Magnetic moments of Hf2V3Ge (P63/mmc)

The starting structure is Materials Project mp-1224430.

VASP relaxed the atoms and the lattice in PBE, with PBE PAW potentials (V_pv, Ge_d, Hf_pv), a 520 eV cutoff, Gaussian smearing of 0.1 eV and 6×6×3 k-points along the computed cell's own vectors. The spins are collinear and spin–orbit coupling is left out, so no moment has an orbital part. An atom's moment is the part within a sphere round it, so the atoms' moments needn't add up to the cell's.

Computing times, on virtual CPUs of a shared Intel Xeon server
Method | k-points | Work | Runs | Total CPU time
PBE (VASP) | 6×6×3 | 1 cell of 12 atoms, relaxed | 6 | 3.7 h
A total includes any relaxation, mostly from another method's geometry, and further runs for band edges, spin states, other properties or references, whose cells and meshes can differ.

The PBE formation energy is against the pure elements, each relaxed by the same method, and has no fitted corrections. In a test on known compounds, such values lay typically 0.05 eV per atom from measured enthalpies, and over 0.18 in one case of ten. It doesn't show whether the crystal is stable against other compounds.

The crystal is hexagonal, P63/mmc (No. 194), with a = 5.175 Å, c = 8.550 Å. These and the sites are of the conventional cell, and the computed one has 12 atoms.

Element | Site | Position | Spin moment in PBE (μB)
V | 6h | 0.3562, 0.1781, 1/4 | 0.00
Ge | 2a | 0, 0, 0 | 0.00
Hf | 4f | 1/3, 2/3, 0.0608 | 0.00

Net spin moment of the 12-atom cell: PBE gives 0.00 μB
Formation energy: PBE gives −0.276 eV/atom
Volume: PBE gives 16.52 Å³ per atom

In PBE the state given has no atom with a moment of 0.1 μB or more, and no gap or one of under 0.1 eV. Its spins started with sizes of 2.5 μB on V. The crystal was first relaxed from a start with parallel spins, and two other patterns of signs were then tried at that geometry. Both ended with much the same moments as the first. An order that wasn't tried may lie lower. The relaxation kept the symmetry of the atoms and their starting spins. Any distortions of under 0.02 Å were then averaged out.